Computed properties of Ca4PtAu (P4/mmm)

The starting structure is a calculated one from the Alexandria database (agm003750913).

Method
Our DFT code relaxed the cell in r2SCAN, with our DFT code's soft PAW datasets, plane waves to 500 eV, Gaussian smearing of 0.1 eV. That geometry also served for the hybrid HSE06 (our DFT code). A copy was also relaxed with PBEsol (our DFT code) and the machine-learned potential PET-OMat-S.

Computing times, on virtual CPUs of a shared AMD EPYC server
Method | k-points | One run
r2SCAN (our DFT code) | 8×8×6 | 74 s on 1 CPU
r2SCAN (VASP) | 8×8×6 | not given
PBEsol (our DFT code) | 8×8×6 | 44 s on 1 CPU
mBEEF (VASP) | 8×8×6 | not given
r2SCAN+D3(BJ) (our DFT code) | 8×8×6 | 45 s on 1 CPU
HISS (our DFT code) | 8×8×6 | 46 s on 8 CPUs
HSE06 (our DFT code) | 8×8×6 | 48 s on 8 CPUs
PET-OMat-S | n/a | under 1 s on 1 CPU
One run is the wall time to compute the 6-atom cell from scratch, at fixed geometry with those k-points, plus any analysis of its bands, orbitals and charges, which differs between methods.

HSE06 tends to make a metal's bands too wide and its moments too large, so a GGA is often nearer to measurement. The density of states is a broadened average over interpolated bands, and can be 20% or more from the value at the Fermi level itself.

Structure
The crystal is tetragonal (P4/mmm). Its primitive cell in extended XYZ format, in Å:
6
Lattice="4.9845 0 0 0 4.9845 0 0 0 7.0917" pbc="T T T"
Ca 0 2.492 1.717
Ca 0 2.492 5.375
Ca 2.492 0 1.717
Ca 2.492 0 5.375
Pt 0 0 0
Au 2.492 2.492 3.546

Properties
Property | r2SCAN | HSE06 | PBEsol | PET-OMat-S
Formation energy (eV/atom) | −0.699 | n/a | −0.620 | −0.673
Volume per atom (Å³) | 29.37 | n/a | 28.60 | 30.05
Bulk modulus (GPa) | n/a | n/a | 42 | 39
Density of states at E_F (states/eV per atom) | 0.42 | 0.34 | 0.43 | n/a
Shear modulus (GPa) | n/a | n/a | 15 | 16
Debye temperature from elasticity (K) | n/a | n/a | 181 | 188
Highest phonon at Γ (cm⁻¹) | n/a | n/a | 215 | 212

It has no band gap in r2SCAN. It has none in HISS or HSE06 either.

Stability
At 0 K, PBEsol finds no imaginary vibration at the zone centre.